Relaxed structures: Ti2PtPdIn2

In Ti2PtPdIn2, every Pd atom was replaced by Li, Cu or Au. Each began in the structure of Ti2PtPdIn2, and the atoms and the lattice relaxed within its symmetry.

Ti2PtPdIn2 (P-6m2), relaxed in LDA (VASP):
{"group": "P-6m2", "cell": {"a": 4.572, "c": 5.459}, "sites": [["In", "1b", 0, 0, 0.5], ["In", "1c", "1/3", "2/3", 0], ["Pd", "1a", 0, 0, 0], ["Pt", "1d", "1/3", "2/3", 0.5], ["Ti", "2i", "2/3", "1/3", 0.2519]]}

Ti2PtPdIn2 (P-6m2), relaxed in BEEF-vdW (VASP):
{"group": "P-6m2", "cell": {"a": 4.693, "c": 5.636}, "sites": [["In", "1b", 0, 0, 0.5], ["In", "1c", "1/3", "2/3", 0], ["Pd", "1a", 0, 0, 0], ["Pt", "1d", "1/3", "2/3", 0.5], ["Ti", "2i", "2/3", "1/3", 0.2523]]}

Ti2PtPdIn2 (P-6m2), relaxed in rSCAN (VASP):
{"group": "P-6m2", "cell": {"a": 4.631, "c": 5.585}, "sites": [["In", "1b", 0, 0, 0.5], ["In", "1c", "1/3", "2/3", 0], ["Pd", "1a", 0, 0, 0], ["Pt", "1d", "1/3", "2/3", 0.5], ["Ti", "2i", "2/3", "1/3", 0.252]]}

Ti2PtPdIn2 (P-6m2), relaxed in vdW-DF (SIESTA):
{"group": "P-6m2", "cell": {"a": 4.746, "c": 5.728}, "sites": [["In", "1b", 0, 0, 0.5], ["In", "1c", "1/3", "2/3", 0], ["Pd", "1a", 0, 0, 0], ["Pt", "1d", "1/3", "2/3", 0.5], ["Ti", "2i", "2/3", "1/3", 0.2521]]}

Ti2PtLiIn2 (P-6m2), unstable to distortion according to a learned potential, relaxed in PBEsol (our DFT code):
{"group": "P-6m2", "cell": {"a": 4.577, "c": 5.623}, "sites": [["In", "1b", 0, 0, 0.5], ["In", "1c", "1/3", "2/3", 0], ["Li", "1a", 0, 0, 0], ["Pt", "1d", "1/3", "2/3", 0.5], ["Ti", "2i", "2/3", "1/3", 0.2546]]}

Ti2PtLiIn2 (P-6m2), unstable to distortion according to a learned potential, relaxed in LDA (VASP):
{"group": "P-6m2", "cell": {"a": 4.542, "c": 5.543}, "sites": [["In", "1b", 0, 0, 0.5], ["In", "1c", "1/3", "2/3", 0], ["Li", "1a", 0, 0, 0], ["Pt", "1d", "1/3", "2/3", 0.5], ["Ti", "2i", "2/3", "1/3", 0.2547]]}

Ti2PtLiIn2 (P-6m2), unstable to distortion according to a learned potential, relaxed in BEEF-vdW (VASP):
{"group": "P-6m2", "cell": {"a": 4.658, "c": 5.725}, "sites": [["In", "1b", 0, 0, 0.5], ["In", "1c", "1/3", "2/3", 0], ["Li", "1a", 0, 0, 0], ["Pt", "1d", "1/3", "2/3", 0.5], ["Ti", "2i", "2/3", "1/3", 0.2532]]}

Ti2PtLiIn2 (P-6m2), unstable to distortion according to a learned potential, relaxed in rSCAN (VASP):
{"group": "P-6m2", "cell": {"a": 4.603, "c": 5.693}, "sites": [["In", "1b", 0, 0, 0.5], ["In", "1c", "1/3", "2/3", 0], ["Li", "1a", 0, 0, 0], ["Pt", "1d", "1/3", "2/3", 0.5], ["Ti", "2i", "2/3", "1/3", 0.2525]]}

Ti2PtLiIn2 (P-6m2), unstable to distortion according to a learned potential, relaxed in HSE06 (our DFT code):
{"group": "P-6m2", "cell": {"a": 4.602, "c": 5.652}, "sites": [["In", "1b", 0, 0, 0.5], ["In", "1c", "1/3", "2/3", 0], ["Li", "1a", 0, 0, 0], ["Pt", "1d", "1/3", "2/3", 0.5], ["Ti", "2i", "2/3", "1/3", 0.2512]]}

Ti2PtCuIn2 (P-6m2), relaxed in PBEsol (our DFT code):
{"group": "P-6m2", "cell": {"a": 4.537, "c": 5.601}, "sites": [["Cu", "1a", 0, 0, 0], ["In", "1b", 0, 0, 0.5], ["In", "1c", "1/3", "2/3", 0], ["Pt", "1d", "1/3", "2/3", 0.5], ["Ti", "2i", "2/3", "1/3", 0.2529]]}

Ti2PtCuIn2 (P-6m2), relaxed in LDA (VASP):
{"group": "P-6m2", "cell": {"a": 4.502, "c": 5.536}, "sites": [["Cu", "1a", 0, 0, 0], ["In", "1b", 0, 0, 0.5], ["In", "1c", "1/3", "2/3", 0], ["Pt", "1d", "1/3", "2/3", 0.5], ["Ti", "2i", "2/3", "1/3", 0.2528]]}

Ti2PtCuIn2 (P-6m2), relaxed in BEEF-vdW (VASP):
{"group": "P-6m2", "cell": {"a": 4.626, "c": 5.709}, "sites": [["Cu", "1a", 0, 0, 0], ["In", "1b", 0, 0, 0.5], ["In", "1c", "1/3", "2/3", 0], ["Pt", "1d", "1/3", "2/3", 0.5], ["Ti", "2i", "2/3", "1/3", 0.2527]]}

Ti2PtCuIn2 (P-6m2), relaxed in rSCAN (VASP):
{"group": "P-6m2", "cell": {"a": 4.567, "c": 5.651}, "sites": [["Cu", "1a", 0, 0, 0], ["In", "1b", 0, 0, 0.5], ["In", "1c", "1/3", "2/3", 0], ["Pt", "1d", "1/3", "2/3", 0.5], ["Ti", "2i", "2/3", "1/3", 0.2521]]}

Ti2PtCuIn2 (P-6m2), relaxed in HSE06 (our DFT code):
{"group": "P-6m2", "cell": {"a": 4.575, "c": 5.624}, "sites": [["Cu", "1a", 0, 0, 0], ["In", "1b", 0, 0, 0.5], ["In", "1c", "1/3", "2/3", 0], ["Pt", "1d", "1/3", "2/3", 0.5], ["Ti", "2i", "2/3", "1/3", 0.2527]]}

Ti2PtAuIn2 (P-6m2), relaxed in PBEsol (our DFT code):
{"group": "P-6m2", "cell": {"a": 4.614, "c": 5.693}, "sites": [["Au", "1a", 0, 0, 0], ["In", "1b", 0, 0, 0.5], ["In", "1c", "1/3", "2/3", 0], ["Pt", "1d", "1/3", "2/3", 0.5], ["Ti", "2i", "2/3", "1/3", 0.2599]]}

Ti2PtAuIn2 (P-6m2), relaxed in LDA (VASP):
{"group": "P-6m2", "cell": {"a": 4.579, "c": 5.636}, "sites": [["Au", "1a", 0, 0, 0], ["In", "1b", 0, 0, 0.5], ["In", "1c", "1/3", "2/3", 0], ["Pt", "1d", "1/3", "2/3", 0.5], ["Ti", "2i", "2/3", "1/3", 0.2599]]}

Ti2PtAuIn2 (P-6m2), relaxed in BEEF-vdW (VASP):
{"group": "P-6m2", "cell": {"a": 4.705, "c": 5.806}, "sites": [["Au", "1a", 0, 0, 0], ["In", "1b", 0, 0, 0.5], ["In", "1c", "1/3", "2/3", 0], ["Pt", "1d", "1/3", "2/3", 0.5], ["Ti", "2i", "2/3", "1/3", 0.2607]]}

Ti2PtAuIn2 (P-6m2), relaxed in rSCAN (VASP):
{"group": "P-6m2", "cell": {"a": 4.644, "c": 5.744}, "sites": [["Au", "1a", 0, 0, 0], ["In", "1b", 0, 0, 0.5], ["In", "1c", "1/3", "2/3", 0], ["Pt", "1d", "1/3", "2/3", 0.5], ["Ti", "2i", "2/3", "1/3", 0.2611]]}

Ti2PtAuIn2 (P-6m2), relaxed in HSE06 (our DFT code):
{"group": "P-6m2", "cell": {"a": 4.641, "c": 5.77}, "sites": [["Au", "1a", 0, 0, 0], ["In", "1b", 0, 0, 0.5], ["In", "1c", "1/3", "2/3", 0], ["Pt", "1d", "1/3", "2/3", 0.5], ["Ti", "2i", "2/3", "1/3", 0.2738]]}

Ti2PtAuIn2 (P-6m2), relaxed in vdW-DF (SIESTA):
{"group": "P-6m2", "cell": {"a": 4.768, "c": 5.885}, "sites": [["Au", "1a", 0, 0, 0], ["In", "1b", 0, 0, 0.5], ["In", "1c", "1/3", "2/3", 0], ["Pt", "1d", "1/3", "2/3", 0.5], ["Ti", "2i", "2/3", "1/3", 0.2637]]}

Ti2PtLiIn2 (P-6m2), held on the lattice of Ti2PtPdIn2, relaxed in r2SCAN (our DFT code):
{"group": "P-6m2", "cell": {"a": 4.627, "c": 5.593}, "sites": [["In", "1b", 0, 0, 0.5], ["In", "1c", "1/3", "2/3", 0], ["Li", "1a", 0, 0, 0], ["Pt", "1d", "1/3", "2/3", 0.5], ["Ti", "2i", "2/3", "1/3", 0.2528]]}

Ti2PtLiIn2 (P-6m2), held on the lattice of Ti2PtPdIn2, relaxed in PBEsol (our DFT code):
{"group": "P-6m2", "cell": {"a": 4.602, "c": 5.53}, "sites": [["In", "1b", 0, 0, 0.5], ["In", "1c", "1/3", "2/3", 0], ["Li", "1a", 0, 0, 0], ["Pt", "1d", "1/3", "2/3", 0.5], ["Ti", "2i", "2/3", "1/3", 0.2542]]}

Ti2PtLiIn2 (P-6m2), held on the lattice of Ti2PtPdIn2, relaxed in LDA (VASP):
{"group": "P-6m2", "cell": {"a": 4.572, "c": 5.459}, "sites": [["In", "1b", 0, 0, 0.5], ["In", "1c", "1/3", "2/3", 0], ["Li", "1a", 0, 0, 0], ["Pt", "1d", "1/3", "2/3", 0.5], ["Ti", "2i", "2/3", "1/3", 0.2543]]}

Ti2PtLiIn2 (P-6m2), held on the lattice of Ti2PtPdIn2, relaxed in BEEF-vdW (VASP):
{"group": "P-6m2", "cell": {"a": 4.692, "c": 5.636}, "sites": [["In", "1b", 0, 0, 0.5], ["In", "1c", "1/3", "2/3", 0], ["Li", "1a", 0, 0, 0], ["Pt", "1d", "1/3", "2/3", 0.5], ["Ti", "2i", "2/3", "1/3", 0.2528]]}

Ti2PtLiIn2 (P-6m2), held on the lattice of Ti2PtPdIn2, relaxed in rSCAN (VASP):
{"group": "P-6m2", "cell": {"a": 4.631, "c": 5.585}, "sites": [["In", "1b", 0, 0, 0.5], ["In", "1c", "1/3", "2/3", 0], ["Li", "1a", 0, 0, 0], ["Pt", "1d", "1/3", "2/3", 0.5], ["Ti", "2i", "2/3", "1/3", 0.2523]]}

Ti2PtLiIn2 (P-6m2), held on the lattice of Ti2PtPdIn2, relaxed in HSE06 (our DFT code):
{"group": "P-6m2", "cell": {"a": 4.644, "c": 5.521}, "sites": [["In", "1b", 0, 0, 0.5], ["In", "1c", "1/3", "2/3", 0], ["Li", "1a", 0, 0, 0], ["Pt", "1d", "1/3", "2/3", 0.5], ["Ti", "2i", "2/3", "1/3", 0.2514]]}
